Relaxed structures: Rb2TeBr6

In Rb2TeBr6, every Rb atom was replaced by K or Cs. Each began in the structure of Rb2TeBr6, and the atoms and the lattice relaxed within its symmetry.

Rb2TeBr6 (I4/m), relaxed in HSE06 (VASP):
{"group": "I4/m", "cell": {"a": 7.72, "c": 11.204}, "sites": [["Br", "4e", 0, 0, 0.2413], ["Br", "8h", 0.2098, 0.2799, 0], ["Rb", "4d", 0, 0.5, 0.25], ["Te", "2a", 0, 0, 0]]}

Rb2TeBr6 (I4/m), relaxed in PBEsol (VASP):
{"group": "I4/m", "cell": {"a": 7.497, "c": 10.974}, "sites": [["Br", "4e", 0, 0, 0.2469], ["Br", "8h", 0.2124, 0.7178, 0.5], ["Rb", "4d", 0, 0.5, 0.25], ["Te", "2a", 0, 0, 0]]}

Cs2TeBr6 (I4/mmm), relaxed in HSE06 (VASP):
{"group": "I4/mmm", "cell": {"a": 7.932, "c": 11.227}, "sites": [["Br", "4e", 0, 0, 0.2408], ["Br", "8h", 0.241, 0.241, 0], ["Cs", "4d", 0, 0.5, 0.25], ["Te", "2a", 0, 0, 0]]}

Cs2TeBr6 (started in I4/mmm), relaxed in PBEsol (VASP):
{"group": "Fm-3m", "cell": {"a": 10.873}, "sites": [["Br", "24e", 0, 0, 0.2491], ["Cs", "8c", 0.25, 0.25, 0.25], ["Te", "4a", 0, 0, 0]]}

Cs2TeBr6 (I4/mmm), relaxed in r2SCAN (VASP):
{"group": "I4/mmm", "cell": {"a": 7.822, "c": 11.059}, "sites": [["Br", "4e", 0, 0, 0.2462], ["Br", "8h", 0.2461, 0.2461, 0], ["Cs", "4d", 0, 0.5, 0.25], ["Te", "2a", 0, 0, 0]]}

K2TeBr6 (I4/m), held on the lattice of Rb2TeBr6, relaxed in HSE06 (VASP):
{"group": "I4/m", "cell": {"a": 7.72, "c": 11.245}, "sites": [["Br", "4e", 0, 0, 0.2406], ["Br", "8h", 0.1806, 0.3004, 0], ["K", "4d", 0, 0.5, 0.25], ["Te", "2a", 0, 0, 0]]}

K2TeBr6 (I4/m), held on the lattice of Rb2TeBr6, relaxed in PBEsol (VASP):
{"group": "I4/m", "cell": {"a": 7.497, "c": 10.974}, "sites": [["Br", "4e", 0, 0, 0.2469], ["Br", "8h", 0.1935, 0.3057, 0], ["K", "4d", 0, 0.5, 0.25], ["Te", "2a", 0, 0, 0]]}

K2TeBr6 (I4/m), held on the lattice of Rb2TeBr6, relaxed in r2SCAN (VASP):
{"group": "I4/m", "cell": {"a": 7.609, "c": 11.104}, "sites": [["Br", "4e", 0, 0, 0.2452], ["Br", "8h", 0.1902, 0.3033, 0], ["K", "4d", 0, 0.5, 0.25], ["Te", "2a", 0, 0, 0]]}
